Relaxed structures: YRhPO

Films of YRhPO were cut with (100) or (101) faces. Each has the bulk's composition, and bare surfaces. Indices refer to the conventional cell of the ordered crystal (P4/nmm). The in-plane lattice was held at the bulk's, and all atoms relaxed.

YRhPO (P4/nmm), relaxed in PBEsol (Quantum ESPRESSO):
{"group": "P4/nmm", "origin": 2, "cell": {"a": 3.911, "c": 7.9}, "sites": [["O", "2b", 0.25, 0.75, 0.5], ["P", "2c", 0.25, 0.25, 0.1608], ["Rh", "2a", 0.25, 0.75, 0], ["Y", "2c", 0.25, 0.25, 0.6357]]}

The (100) surface of YRhPO (P4/nmm), 11.7 Å film, relaxed in r2SCAN (VASP):
24
Lattice="3.9326 0 0 0 8.042 0 0 0 22.776" pbc="T T F"
P 1.966 6.925 6.288
O 0 3.568 6.41
Y 1.966 2.63 6.618
Rh 0 7.867 6.679
Y 0 4.981 8.144
O 1.966 3.939 8.356
P 0 1.141 8.492
Rh 1.966 7.974 8.558
O 0 4.059 10.338
Y 1.966 2.982 10.411
P 1.966 6.717 10.45
Rh 0 7.982 10.464
Rh 1.966 0.06 12.312
P 0 1.325 12.326
O 1.966 3.983 12.438
Y 0 5.06 12.365
Rh 0 0.068 14.218
P 1.966 6.901 14.284
O 0 4.103 14.42
Y 1.966 3.061 14.632
Rh 1.966 0.175 16.097
Y 0 5.412 16.158
O 1.966 4.474 16.366
P 0 1.117 16.488

The (100) surface of YRhPO (P4/nmm), 11.7 Å film, relaxed in PBEsol (Quantum ESPRESSO):
24
Lattice="3.9114 0 0 0 7.8998 0 0 0 22.776" pbc="T T F"
P 1.956 6.79 6.334
O 0 3.55 6.436
Y 1.956 2.619 6.643
Rh 0 7.772 6.687
Y 0 4.933 8.181
O 1.956 3.892 8.381
P 0 1.179 8.508
Rh 1.956 7.851 8.563
O 0 3.998 10.345
Y 1.956 2.922 10.411
P 1.956 6.574 10.445
Rh 0 7.852 10.462
Rh 1.956 0.048 12.314
P 0 1.326 12.331
O 1.956 3.902 12.431
Y 0 4.978 12.365
Rh 0 0.049 14.213
P 1.956 6.721 14.268
O 0 4.007 14.395
Y 1.956 2.967 14.595
Rh 1.956 0.127 16.089
Y 0 5.281 16.133
O 1.956 4.35 16.34
P 0 1.11 16.442

The (101) surface of YRhPO (P4/nmm), 10.5 Å film, relaxed in r2SCAN (VASP):
24
Lattice="8.952 0 0 0 3.9326 0 0 0 22.8876" pbc="T T F"
P 8.158 0 6.36
O 3.783 0 7.056
Rh 8.279 1.966 7.278
Y 4.61 1.966 7.609
Y 1.84 0 8.22
O 2.769 1.966 8.759
Rh 7.252 0 8.917
P 8.33 1.966 9.48
P 5.232 0 9.966
O 1.833 0 10.502
Rh 6.29 1.966 10.607
Y 2.767 1.966 11.049
Y 0.018 0 11.839
Rh 5.448 0 12.281
O 0.953 1.966 12.386
P 6.505 1.966 12.922
P 3.408 0 13.408
Rh 4.485 1.966 13.97
O 0.017 0 14.129
Y 0.945 1.966 14.668
Y 7.128 0 15.278
Rh 3.458 0 15.61
O 7.954 1.966 15.831
P 3.58 1.966 16.527

The (101) surface of YRhPO (P4/nmm), 10.5 Å film, relaxed in PBEsol (Quantum ESPRESSO):
24
Lattice="8.8151 0 0 0 3.9114 0 0 0 22.8876" pbc="T T F"
P 8.002 0 6.376
O 3.753 0 7.089
Rh 8.153 1.956 7.293
Y 4.582 1.956 7.639
Y 1.825 0 8.242
O 2.744 1.956 8.777
Rh 7.153 0 8.928
P 8.245 1.956 9.496
P 5.132 0 9.971
O 1.81 0 10.507
Rh 6.197 1.956 10.607
Y 2.739 1.956 11.051
Y 0.004 0 11.836
Rh 5.361 0 12.28
O 0.933 1.956 12.381
P 6.426 1.956 12.917
P 3.313 0 13.391
Rh 4.405 1.956 13.96
O -0.001 0 14.11
Y 0.918 1.956 14.645
Y 6.976 0 15.248
Rh 3.405 0 15.594
O 7.805 1.956 15.799
P 3.556 1.956 16.511
